Hexagonal ScAuSn from first principles

This crystal was modelled from ScAuIn (P-62m) by replacing In by Sn.

Method
Structure relaxed by r2SCAN in our DFT code. Relaxed separately: the hybrid HSE06 (our DFT code), PBEsol (our DFT code) and the hybrid HSE12s (our DFT code).

Computing times, on virtual CPUs of a shared AMD EPYC server
Method | k-points | One run
r2SCAN (our DFT code) | 5×5×9 | 68 s on 1 CPU
r2SCAN (VASP) | 5×5×9 | not given
PBEsol (our DFT code) | 5×5×9 | 31 s on 1 CPU
r2SCAN+SOC (our DFT code) | 5×5×9 | 68 s on 2 CPUs
HSE12s (our DFT code) | 5×5×9 | 58 s on 8 CPUs
HSE06 (our DFT code) | 5×5×9 | 74 s on 8 CPUs
One run is the wall time to compute the 9-atom cell from scratch, at fixed geometry with those k-points, plus any analysis of its bands, orbitals and charges, which differs between methods.

A machine-learned potential finds that this structure, once disturbed, distorts and gains at least 15 meV per atom. HSE06 tends to make a metal's bands too wide and its moments too large, so a GGA is often nearer to measurement. HSE12s tends to make a metal's bands too wide and its moments too large, so a GGA is often nearer to measurement. HSE12s is a refit of the screened hybrid HSE06, with more exact exchange of half the range. The density of states is a broadened average over interpolated bands, and can be 20% or more from the value at the Fermi level itself.

Structure
data_ScAuSn
_symmetry_space_group_name_H-M 'P-62m'
_symmetry_Int_Tables_number 189
_cell_length_a 7.324
_cell_length_b 7.324
_cell_length_c 4.09
_cell_angle_alpha 90
_cell_angle_beta 90
_cell_angle_gamma 120
loop_
_atom_site_label
_atom_site_fract_x
_atom_site_fract_y
_atom_site_fract_z
Sc1 0 0.3959 0
Sn1 0 0.7301 0.5
Au1 0 0 0
Au2 0.3333 0.6667 0.5

Properties
Property | r2SCAN | HSE06 | PBEsol | HSE12s
Formation energy (eV/atom) | −0.668 | −0.670 | −0.680 | n/a
Volume per atom (Å³) | 21.11 | 21.06 | 20.65 | 21.10
Bulk modulus (GPa) | n/a | n/a | 103 | n/a
Density of states at E_F (states/eV per atom) | 0.42 | 0.28 | 0.61 | 0.33
Shear modulus (GPa) | n/a | n/a | 37 | n/a
Debye temperature from elasticity (K) | n/a | n/a | 238 | n/a

It has no band gap in r2SCAN. It has none in HSE12s or HSE06 either. Local-orbital BLYP in the program SIESTA disagrees on the volume per atom, giving 23.03 Å³. The machine-learned potential SevenNet-0 has no result, as it relaxes the crystal to another structure.

Experiment
A sample of this composition has been made, with a cell that fits F-43m (Sebastian et al., 2006).